Computed properties of SrScCu10 (P6/mmm)

SrScCu10 was built from SrGdCu10 (P6/mmm; itself made from GdCu5 by substitution) by replacing Gd by Sc.

How was it computed?
We optimised the atoms and lattice with plane-wave PBE in VASP, keeping the symmetry. For comparison we relaxed it with the machine-learned potential SevenNet-0.

Computing times, on virtual CPUs of a shared server
Method | k-points | One run
PBE (VASP) | 8×8×4 | 66 s on 16 CPUs
r2SCAN (VASP) | 8×8×4 | 14 min on 8 CPUs
SevenNet-0 | n/a | under 1 s on 1 CPU
One run is the wall time to compute the 12-atom cell from scratch, at fixed geometry with those k-points, plus any analysis of its bands, orbitals and charges, which differs between methods.

The density of states is a broadened average over interpolated bands, and can be 20% or more from the value at the Fermi level itself.

What does the calculation predict?
Formation energy (eV/atom): PBE gives −0.079, SevenNet-0 gives −0.094
Volume per atom (Å³): PBE gives 15.20, SevenNet-0 gives 14.99
Bulk modulus (GPa): SevenNet-0 gives 103
Density of states within 0.4 eV of E_F (states/eV per atom): PBE gives 0.51

It has no band gap in PBE, and the states at the Fermi level are mainly Cu d, Cu p and Sc d.

What is known of its stability?
At 0 K, SevenNet-0 finds no imaginary vibration in a supercell of 48 atoms.

Where are the atoms?
The crystal is hexagonal (P6/mmm). Its primitive cell in extended XYZ format, in Å:
12
Lattice="5.0737 0 0 -2.5369 4.394 0 0 0 8.1824" pbc="T T T"
Cu 1.268 2.197 2.086
Cu 2.537 1.465 0
Cu -1.268 2.197 2.086
Cu 0 2.929 0
Cu 2.537 0 2.086
Cu 1.268 2.197 6.096
Cu 2.537 1.465 4.091
Cu -1.268 2.197 6.096
Cu 0 2.929 4.091
Cu 2.537 0 6.096
Sr 0 0 0
Sc 0 0 4.091